Relaxed structures: HgZn7Te8

Biaxial strain was applied to HgZn7Te8 in the (010) plane. Positive strain is tensile. Indices refer to the conventional cell of the ordered crystal (Pm). On the cubic axes of the simpler crystal in which Zn and Hg aren't told apart, (010) is of the type {110}. The atoms and the rest of the lattice relaxed, so that the only stress is the imposed one.

HgZn7Te8 (Pm), relaxed in r2SCAN (VASP):
{"group": "Pm", "cell": {"a": 7.555, "b": 4.363, "c": 14.473, "beta": 100.0}, "sites": [["Hg", "1a", 0.6294, 0, 0.8778], ["Te", "1a", 0.1878, 0, 0.5596], ["Te", "1a", 0.4355, 0, 0.3132], ["Te", "1a", 0.6917, 0, 0.0743], ["Te", "1a", 0.951, 0, 0.8079], ["Te", "1b", 0.1868, 0.5, 0.0622], ["Te", "1b", 0.42, 0.5, 0.8046], ["Te", "1b", 0.6881, 0.5, 0.5618], ["Te", "1b", 0.9381, 0.5, 0.3154], ["Zn", "1a", 0.1238, 0, 0.3749], ["Zn", "1a", 0.3717, 0, 0.1265], ["Zn", "1a", 0.877, 0, 0.6215], ["Zn", "1b", 0.1234, 0.5, 0.8752], ["Zn", "1b", 0.3729, 0.5, 0.6203], ["Zn", "1b", 0.6229, 0.5, 0.375], ["Zn", "1b", 0.8799, 0.5, 0.1299]]}

HgZn7Te8 (Pm), -1.5% biaxial strain in the (010) plane, relaxed in r2SCAN (VASP):
{"group": "Pm", "cell": {"a": 7.441, "b": 4.413, "c": 14.256, "beta": 100.0}, "sites": [["Hg", "1a", 0.6252, 0, 0.8768], ["Te", "1a", 0.1875, 0, 0.5601], ["Te", "1a", 0.4379, 0, 0.3141], ["Te", "1a", 0.6947, 0, 0.0748], ["Te", "1a", 0.9527, 0, 0.8089], ["Te", "1b", 0.1903, 0.5, 0.063], ["Te", "1b", 0.4206, 0.5, 0.8045], ["Te", "1b", 0.6888, 0.5, 0.5625], ["Te", "1b", 0.9403, 0.5, 0.3157], ["Zn", "1a", 0.1226, 0, 0.3741], ["Zn", "1a", 0.3721, 0, 0.1264], ["Zn", "1a", 0.8734, 0, 0.6217], ["Zn", "1b", 0.1217, 0.5, 0.8752], ["Zn", "1b", 0.3698, 0.5, 0.6188], ["Zn", "1b", 0.6225, 0.5, 0.3745], ["Zn", "1b", 0.8798, 0.5, 0.1289]]}

HgZn7Te8 (Pm), -1.5% biaxial strain in the (010) plane, relaxed in PBEsol (VASP):
{"group": "Pm", "cell": {"a": 7.388, "b": 4.383, "c": 14.149, "beta": 100.02}, "sites": [["Hg", "1a", 0.6248, 0, 0.8764], ["Te", "1a", 0.1873, 0, 0.5599], ["Te", "1a", 0.4392, 0, 0.3144], ["Te", "1a", 0.6941, 0, 0.0746], ["Te", "1a", 0.9529, 0, 0.8092], ["Te", "1b", 0.1902, 0.5, 0.0634], ["Te", "1b", 0.4203, 0.5, 0.8044], ["Te", "1b", 0.689, 0.5, 0.5628], ["Te", "1b", 0.941, 0.5, 0.3156], ["Zn", "1a", 0.1233, 0, 0.3737], ["Zn", "1a", 0.3716, 0, 0.1266], ["Zn", "1a", 0.8734, 0, 0.6219], ["Zn", "1b", 0.1214, 0.5, 0.8756], ["Zn", "1b", 0.3691, 0.5, 0.6184], ["Zn", "1b", 0.6235, 0.5, 0.3746], ["Zn", "1b", 0.879, 0.5, 0.1285]]}

HgZn7Te8 (Pm), +1.5% biaxial strain in the (010) plane, relaxed in r2SCAN (VASP):
{"group": "Pm", "cell": {"a": 7.668, "b": 4.317, "c": 14.691, "beta": 100.0}, "sites": [["Hg", "1a", 0.6319, 0, 0.8783], ["Te", "1a", 0.1846, 0, 0.5591], ["Te", "1a", 0.4344, 0, 0.3129], ["Te", "1a", 0.691, 0, 0.0734], ["Te", "1a", 0.9497, 0, 0.8077], ["Te", "1b", 0.1865, 0.5, 0.0618], ["Te", "1b", 0.419, 0.5, 0.804], ["Te", "1b", 0.6853, 0.5, 0.5614], ["Te", "1b", 0.9367, 0.5, 0.3146], ["Zn", "1a", 0.1251, 0, 0.3753], ["Zn", "1a", 0.3744, 0, 0.1272], ["Zn", "1a", 0.8762, 0, 0.6224], ["Zn", "1b", 0.1261, 0.5, 0.8755], ["Zn", "1b", 0.3725, 0.5, 0.6207], ["Zn", "1b", 0.6244, 0.5, 0.3756], ["Zn", "1b", 0.8821, 0.5, 0.1301]]}

HgZn7Te8 (Pm), +1.5% biaxial strain in the (010) plane, relaxed in PBEsol (VASP):
{"group": "Pm", "cell": {"a": 7.613, "b": 4.284, "c": 14.58, "beta": 100.02}, "sites": [["Hg", "1a", 0.6312, 0, 0.8782], ["Te", "1a", 0.1847, 0, 0.559], ["Te", "1a", 0.435, 0, 0.3131], ["Te", "1a", 0.6897, 0, 0.0731], ["Te", "1a", 0.9493, 0, 0.8079], ["Te", "1b", 0.1859, 0.5, 0.062], ["Te", "1b", 0.4188, 0.5, 0.8039], ["Te", "1b", 0.6858, 0.5, 0.5614], ["Te", "1b", 0.9369, 0.5, 0.3144], ["Zn", "1a", 0.1258, 0, 0.3751], ["Zn", "1a", 0.3737, 0, 0.1277], ["Zn", "1a", 0.877, 0, 0.6226], ["Zn", "1b", 0.1262, 0.5, 0.8759], ["Zn", "1b", 0.373, 0.5, 0.6204], ["Zn", "1b", 0.6256, 0.5, 0.3756], ["Zn", "1b", 0.8813, 0.5, 0.1297]]}

HgZn7Te8 (Pm), +3% biaxial strain in the (010) plane, relaxed in r2SCAN (VASP):
{"group": "Pm", "cell": {"a": 7.781, "b": 4.277, "c": 14.908, "beta": 100.0}, "sites": [["Hg", "1a", 0.6334, 0, 0.8794], ["Te", "1a", 0.1835, 0, 0.5588], ["Te", "1a", 0.4332, 0, 0.3126], ["Te", "1a", 0.6896, 0, 0.0732], ["Te", "1a", 0.9478, 0, 0.8075], ["Te", "1b", 0.1851, 0.5, 0.0613], ["Te", "1b", 0.4184, 0.5, 0.8033], ["Te", "1b", 0.6847, 0.5, 0.5608], ["Te", "1b", 0.9358, 0.5, 0.3143], ["Zn", "1a", 0.126, 0, 0.376], ["Zn", "1a", 0.3748, 0, 0.1277], ["Zn", "1a", 0.8771, 0, 0.623], ["Zn", "1b", 0.1278, 0.5, 0.8748], ["Zn", "1b", 0.3742, 0.5, 0.6207], ["Zn", "1b", 0.6253, 0.5, 0.3758], ["Zn", "1b", 0.8832, 0.5, 0.1309]]}

HgZn7Te8 (Pm), +3% biaxial strain in the (010) plane, relaxed in PBEsol (VASP):
{"group": "Pm", "cell": {"a": 7.725, "b": 4.243, "c": 14.796, "beta": 100.02}, "sites": [["Hg", "1a", 0.6333, 0, 0.8788], ["Te", "1a", 0.1833, 0, 0.5585], ["Te", "1a", 0.4343, 0, 0.3127], ["Te", "1a", 0.6879, 0, 0.0725], ["Te", "1a", 0.9478, 0, 0.8076], ["Te", "1b", 0.184, 0.5, 0.0617], ["Te", "1b", 0.4179, 0.5, 0.8035], ["Te", "1b", 0.6844, 0.5, 0.5611], ["Te", "1b", 0.9362, 0.5, 0.314], ["Zn", "1a", 0.1277, 0, 0.3755], ["Zn", "1a", 0.3741, 0, 0.128], ["Zn", "1a", 0.8781, 0, 0.623], ["Zn", "1b", 0.1282, 0.5, 0.8759], ["Zn", "1b", 0.3736, 0.5, 0.621], ["Zn", "1b", 0.6272, 0.5, 0.376], ["Zn", "1b", 0.8817, 0.5, 0.1303]]}

HgZn7Te8 (Pm), +3% biaxial strain in the (010) plane, other dimensions held, relaxed in r2SCAN (VASP):
{"group": "Pm", "cell": {"a": 7.781, "b": 4.363, "c": 14.908, "beta": 100.0}, "sites": [["Hg", "1a", 0.6302, 0, 0.8787], ["Te", "1a", 0.1847, 0, 0.5592], ["Te", "1a", 0.4347, 0, 0.313], ["Te", "1a", 0.691, 0, 0.0735], ["Te", "1a", 0.9482, 0, 0.8081], ["Te", "1b", 0.1865, 0.5, 0.0617], ["Te", "1b", 0.4191, 0.5, 0.8038], ["Te", "1b", 0.6858, 0.5, 0.5612], ["Te", "1b", 0.9373, 0.5, 0.3146], ["Zn", "1a", 0.1254, 0, 0.3756], ["Zn", "1a", 0.3743, 0, 0.1275], ["Zn", "1a", 0.8762, 0, 0.6229], ["Zn", "1b", 0.1261, 0.5, 0.8743], ["Zn", "1b", 0.3732, 0.5, 0.6203], ["Zn", "1b", 0.6248, 0.5, 0.3753], ["Zn", "1b", 0.8824, 0.5, 0.1304]]}

HgZn7Te8 (Pm), +3% biaxial strain in the (010) plane, other dimensions held, relaxed in PBEsol (VASP):
{"group": "Pm", "cell": {"a": 7.725, "b": 4.331, "c": 14.796, "beta": 100.02}, "sites": [["Hg", "1a", 0.6309, 0, 0.8779], ["Te", "1a", 0.1844, 0, 0.559], ["Te", "1a", 0.4354, 0, 0.313], ["Te", "1a", 0.6897, 0, 0.0726], ["Te", "1a", 0.9489, 0, 0.8082], ["Te", "1b", 0.1857, 0.5, 0.0621], ["Te", "1b", 0.4192, 0.5, 0.8041], ["Te", "1b", 0.6855, 0.5, 0.5615], ["Te", "1b", 0.9374, 0.5, 0.3144], ["Zn", "1a", 0.1264, 0, 0.3753], ["Zn", "1a", 0.3738, 0, 0.1275], ["Zn", "1a", 0.8768, 0, 0.6228], ["Zn", "1b", 0.1267, 0.5, 0.8755], ["Zn", "1b", 0.3724, 0.5, 0.6206], ["Zn", "1b", 0.6259, 0.5, 0.3756], ["Zn", "1b", 0.8808, 0.5, 0.1299]]}
